Crystal record: Tl6ClBr5 (C2/m)

The starting structure is that of TlBr (Pm-3m), with 1/6 of the Br replaced by Cl in one ordered arrangement.

Method
Structure relaxed by r2SCAN in the program VASP. Also run on that structure: LAK (VASP). Relaxed separately: PBEsol (VASP) and the machine-learned potential SevenNet-l3i5.

Computing times, on virtual CPUs of a shared Intel Xeon server
Method | k-points | One run
r2SCAN (VASP) | 4×4×3 | not given
PBEsol (VASP) | 4×4×3 | not given
LAK (VASP) | 4×4×3 | not given
HSE06@PBE (GPAW) | 3×3×2 | 3.6 min on 4 CPUs
SevenNet-l3i5 | n/a | under 1 s on 1 CPU
One run is the wall time to compute the 12-atom cell from scratch, at fixed geometry with those k-points, plus any analysis of its bands, orbitals and charges, which differs between methods.

A machine-learned potential finds that this structure, once disturbed, distorts and gains at least 48 meV per atom. Spin-orbit coupling is left out of the properties listed below, though the crystal holds Tl. The formation energy's elemental references include the Br2 molecule.

Structure
Monoclinic, C2/m (No. 12), with a = 11.254 Å, b = 7.944 Å, c = 8.865 Å, β = 108.5°
Cl 2d (0, 1/2, 1/2)
Br 2c (0, 0, 1/2), 4i (0.1670, 0, 0.166), 4i (0.6665, 0, 0.168)
Tl 8j (0.4179, 0.246, 0.172), 4f (1/4, 1/4, 1/2)

Properties
Band gap (eV): r2SCAN gives 2.32, PBEsol gives 1.59, LAK gives 2.55
Formation energy (eV/atom): r2SCAN gives −1.077, PBEsol gives −0.896, SevenNet-l3i5 gives −0.930
Volume per atom (Å³): r2SCAN gives 31.32, PBEsol gives 29.48, SevenNet-l3i5 gives 32.77

In r2SCAN the gap is direct; the valence edge is mainly Br p and Tl s; the conduction edge is mainly Tl p.

Stability
At 0 K, SevenNet-l3i5 finds it unstable, with imaginary vibration at the zone centre (down to 33i cm⁻¹).